Relaxed structures: Y3Sc5N8

One point defect at a time was put into Y3Sc5N8: N vacancy (site 4 of 4); Sc-on-Y antisite (site 3 of 3). The perfect cell has 32 atoms. Its lattice was held, and the atoms relaxed.

Y3Sc5N8 (P2/m), relaxed in r2SCAN:
{"group": "P2/m", "cell": {"a": 5.704, "b": 3.291, "c": 10.913, "beta": 100.05}, "sites": [["N", "2m", 0.1168, 0, 0.8747], ["N", "2m", 0.3764, 0, 0.6347], ["N", "2n", 0.12, 0.5, 0.3659], ["N", "2n", 0.3664, 0.5, 0.1281], ["Sc", "1b", 0, 0.5, 0], ["Sc", "2m", 0.2455, 0, 0.2447], ["Sc", "2n", 0.2477, 0.5, 0.7525], ["Y", "1c", 0, 0, 0.5], ["Y", "1d", 0.5, 0, 0], ["Y", "1h", 0.5, 0.5, 0.5]]}

Y3Sc5N8 (P2/m), relaxed in PBEsol:
{"group": "P2/m", "cell": {"a": 5.661, "b": 3.267, "c": 10.83, "beta": 100.05}, "sites": [["N", "2m", 0.1167, 0, 0.8746], ["N", "2m", 0.3767, 0, 0.635], ["N", "2n", 0.1201, 0.5, 0.3656], ["N", "2n", 0.3666, 0.5, 0.1282], ["Sc", "1b", 0, 0.5, 0], ["Sc", "2m", 0.2457, 0, 0.2451], ["Sc", "2n", 0.2481, 0.5, 0.7528], ["Y", "1c", 0, 0, 0.5], ["Y", "1d", 0.5, 0, 0], ["Y", "1h", 0.5, 0.5, 0.5]]}

Y3Sc5N8 (P2/m), relaxed in r2SCAN+D3(BJ):
{"group": "P2/m", "cell": {"a": 5.683, "b": 3.279, "c": 10.873, "beta": 100.05}, "sites": [["N", "2m", 0.1168, 0, 0.8747], ["N", "2m", 0.3765, 0, 0.6349], ["N", "2n", 0.12, 0.5, 0.3659], ["N", "2n", 0.3665, 0.5, 0.1282], ["Sc", "1b", 0, 0.5, 0], ["Sc", "2m", 0.2456, 0, 0.2448], ["Sc", "2n", 0.2479, 0.5, 0.7527], ["Y", "1c", 0, 0, 0.5], ["Y", "1d", 0.5, 0, 0], ["Y", "1h", 0.5, 0.5, 0.5]]}

A neutral N vacancy (site 4 of 4) in Y3Sc5N8 (P2/m), 32-atom cell, relaxed in r2SCAN:
31
Lattice="0 6.5827 0 5.7044 -3.2913 -0.0006 -3.8018 0 -10.7452" pbc="T T T"
Y -0.957 0.017 -10.717
Sc -3.723 1.646 -10.656
Y -0.957 3.274 -10.717
N 1.003 -0.017 -9.413
N -1.94 1.646 -9.402
N 1.003 3.308 -9.413
N -1.944 4.937 -9.378
Sc 0.024 -1.646 -8.092
Sc 0.024 1.646 -8.073
Sc -2.863 3.304 -8.092
Sc -2.863 6.57 -8.092
N 1.893 -1.646 -6.815
N -0.943 0.003 -6.827
N 1.892 1.646 -6.825
N -0.943 3.289 -6.827
Y 3.799 -1.646 -5.359
Y 0.95 0.006 -5.396
Y 3.792 1.646 -5.394
Y 0.95 3.285 -5.396
N 2.842 -0.01 -3.9
N -0.004 1.646 -3.909
N 2.842 3.301 -3.9
N -0.005 4.937 -3.913
Sc 1.868 1.646 -2.651
Sc -0.916 3.347 -2.681
Sc 1.807 4.937 -2.711
Sc -0.916 6.527 -2.681
N 3.859 1.646 -1.376
N 0.896 -0.002 -1.343
N 0.896 3.293 -1.343
Sc 0.005 4.937 -0.008

A neutral N vacancy (site 4 of 4) in Y3Sc5N8 (P2/m), 32-atom cell, relaxed in PBEsol:
31
Lattice="0 6.5347 0 5.6612 -3.2673 -0.0008 -3.7727 0 -10.6631" pbc="T T T"
Y -0.948 0.016 -10.637
Sc -3.695 1.634 -10.576
Y -0.948 3.251 -10.637
N 0.996 -0.017 -9.341
N -1.922 1.634 -9.332
N 0.996 3.284 -9.341
N -1.929 4.901 -9.305
Sc 0.023 -1.634 -8.033
Sc 0.024 1.634 -8.015
Sc -2.84 3.279 -8.028
Sc -2.84 6.523 -8.028
N 1.881 -1.634 -6.766
N -0.936 0.003 -6.777
N 1.879 1.634 -6.776
N -0.936 3.264 -6.777
Y 0.943 0.006 -5.355
Y 3.764 1.634 -5.353
Y 0.943 3.261 -5.355
Y 3.77 -1.634 -5.319
N 2.821 -0.01 -3.868
N -0.005 1.634 -3.877
N 2.821 3.277 -3.868
N -0.006 4.901 -3.88
Sc -0.91 3.322 -2.661
Sc 1.793 4.901 -2.686
Sc -0.91 6.48 -2.661
Sc 1.855 1.634 -2.628
N 3.829 1.634 -1.367
N 0.888 -0.002 -1.333
N 0.888 3.269 -1.333
Sc 0.005 4.901 -0.007

A neutral N vacancy (site 4 of 4) in Y3Sc5N8 (P2/m), 32-atom cell, relaxed in r2SCAN+D3(BJ):
31
Lattice="0 6.5577 0 5.6826 -3.2788 -0.0006 -3.7872 0 -10.7056" pbc="T T T"
Y -0.952 0.016 -10.68
Y -0.952 3.263 -10.68
Sc -3.71 1.639 -10.62
N 0.999 -0.016 -9.379
N -1.93 1.639 -9.366
N 0.999 3.295 -9.379
N -1.936 4.918 -9.343
Sc 0.024 -1.639 -8.063
Sc -2.851 3.29 -8.062
Sc -2.851 6.546 -8.062
Sc 0.023 1.639 -8.046
N 1.887 -1.639 -6.791
N -0.94 0.003 -6.803
N 1.886 1.639 -6.801
N -0.94 3.276 -6.803
Y 0.947 0.006 -5.376
Y 3.778 1.639 -5.374
Y 0.947 3.273 -5.376
Y 3.784 -1.639 -5.34
N 2.831 -0.01 -3.883
N -0.005 1.639 -3.893
N 2.831 3.289 -3.883
N -0.005 4.918 -3.898
Sc -0.914 3.332 -2.67
Sc 1.801 4.918 -2.698
Sc -0.914 6.505 -2.67
Sc 1.862 1.639 -2.639
N 3.843 1.639 -1.372
N 0.892 -0.001 -1.337
N 0.892 3.28 -1.337
Sc 0.005 4.918 -0.007

A neutral Sc-on-Y antisite (site 3 of 3) in Y3Sc5N8 (P2/m), 32-atom cell, relaxed in r2SCAN:
{"group": "C2/m", "cell": {"a": 11.409, "b": 6.583, "c": 11.398, "beta": 109.48}, "sites": [["N", "4i", 0.1206, 0, 0.3648], ["N", "4i", 0.1214, 0.5, 0.3642], ["N", "4i", 0.1259, 0, 0.8778], ["N", "4i", 0.1296, 0.5, 0.8755], ["N", "8j", 0.127, 0.2434, 0.1245], ["N", "8j", 0.1279, 0.2486, 0.6352], ["Sc", "2a", 0, 0, 0], ["Sc", "4e", 0.25, 0.25, 0], ["Sc", "4i", 0.2474, 0, 0.2421], ["Sc", "4i", 0.2498, 0.5, 0.2449], ["Sc", "8j", 0.0025, 0.2477, 0.7551], ["Y", "2b", 0, 0.5, 0], ["Y", "2c", 0, 0, 0.5], ["Y", "2d", 0, 0.5, 0.5], ["Y", "4f", 0.25, 0.25, 0.5]]}

A neutral Sc-on-Y antisite (site 3 of 3) in Y3Sc5N8 (P2/m), 32-atom cell, relaxed in PBEsol:
{"group": "C2/m", "cell": {"a": 11.322, "b": 6.535, "c": 11.311, "beta": 109.48}, "sites": [["N", "4i", 0.1206, 0, 0.3645], ["N", "4i", 0.1213, 0.5, 0.3639], ["N", "4i", 0.126, 0, 0.8779], ["N", "4i", 0.1295, 0.5, 0.8755], ["N", "8j", 0.127, 0.2434, 0.1245], ["N", "8j", 0.1281, 0.2487, 0.6355], ["Sc", "2a", 0, 0, 0], ["Sc", "4e", 0.25, 0.25, 0], ["Sc", "4i", 0.2475, 0, 0.2426], ["Sc", "4i", 0.2496, 0.5, 0.2446], ["Sc", "8j", 0.0025, 0.2479, 0.7554], ["Y", "2b", 0, 0.5, 0], ["Y", "2c", 0, 0, 0.5], ["Y", "2d", 0, 0.5, 0.5], ["Y", "4f", 0.25, 0.25, 0.5]]}

A neutral Sc-on-Y antisite (site 3 of 3) in Y3Sc5N8 (P2/m), 32-atom cell, relaxed in r2SCAN+D3(BJ):
{"group": "C2/m", "cell": {"a": 11.365, "b": 6.558, "c": 11.356, "beta": 109.48}, "sites": [["N", "4i", 0.1206, 0, 0.3647], ["N", "4i", 0.1213, 0.5, 0.364], ["N", "4i", 0.126, 0, 0.8779], ["N", "4i", 0.1295, 0.5, 0.8755], ["N", "8j", 0.127, 0.2435, 0.1245], ["N", "8j", 0.128, 0.2486, 0.6353], ["Sc", "2a", 0, 0, 0], ["Sc", "4e", 0.25, 0.25, 0], ["Sc", "4i", 0.2474, 0, 0.2422], ["Sc", "4i", 0.2497, 0.5, 0.2447], ["Sc", "8j", 0.0025, 0.2478, 0.7553], ["Y", "2b", 0, 0.5, 0], ["Y", "2c", 0, 0, 0.5], ["Y", "2d", 0, 0.5, 0.5], ["Y", "4f", 0.25, 0.25, 0.5]]}
